Crystal record: Pb3Si3N8 (R-3m)

Pb3Si3N8 was built from Ge3Si3N8 (R-3m; itself made from Si3N4 by substitution) by replacing Ge by Pb.

How was it computed?
Structure relaxed by PBE in the program Quantum ESPRESSO. Also run on that structure: LAK (VASP). Relaxed separately: the machine-learned potential PET-MAD-S 1.6 and revPBE (VASP).

Computing times, on virtual CPUs of a shared server
Method | k-points | One run
PBE (Quantum ESPRESSO) | 7×7×7 | 4.9 min on 8 CPUs
revPBE (VASP) | 7×7×7 | not given
LAK (VASP) | 7×7×7 | not given
PET-MAD-S 1.6 | n/a | under 1 s on 1 CPU
One run is the wall time to compute the 14-atom cell from scratch, at fixed geometry with those k-points, plus any analysis of its bands, orbitals and charges, which differs between methods.

Spin-orbit coupling is left out of the properties listed below, though the crystal holds Pb.

Where are the atoms?
The crystal is trigonal (R-3m). Its primitive cell in POSCAR format:
Pb3Si3N8
1.0
3.0634 1.7686 5.1257
-3.0634 1.7686 5.1257
0 -3.5373 5.1257
N Si Pb
8 3 3
Direct
0.7562 0.2655 0.2655
0.7345 0.7345 0.2438
0.7345 0.2438 0.7345
0.7554 0.7554 0.7554
0.2655 0.7562 0.2655
0.2446 0.2446 0.2446
0.2438 0.7345 0.7345
0.2655 0.2655 0.7562
0.5 0.5 0.5
0.8695 0.8695 0.8695
0.1305 0.1305 0.1305
0.5 0 0.5
0.5 0.5 0
0 0.5 0.5

Pb has 6 N at 2.23 to 2.29 Å.

What does the calculation predict?
Method | Band gap (eV) | Formation energy (eV/atom) | Volume per atom (Å³) | Bulk modulus (GPa)
PBE | 0.00 | 0.445 | 11.90 | n/a
PET-MAD-S 1.6 | n/a | 0.302 | 11.69 | 194
LAK | 0.29 | n/a | n/a | n/a
revPBE | 0.00 | 0.597 | 12.10 | n/a

It has no band gap in PBE.

What is known of its stability?
At 0 K, PET-MAD-S 1.6 finds no imaginary vibration at the zone centre. In PBE it is unstable against its elements.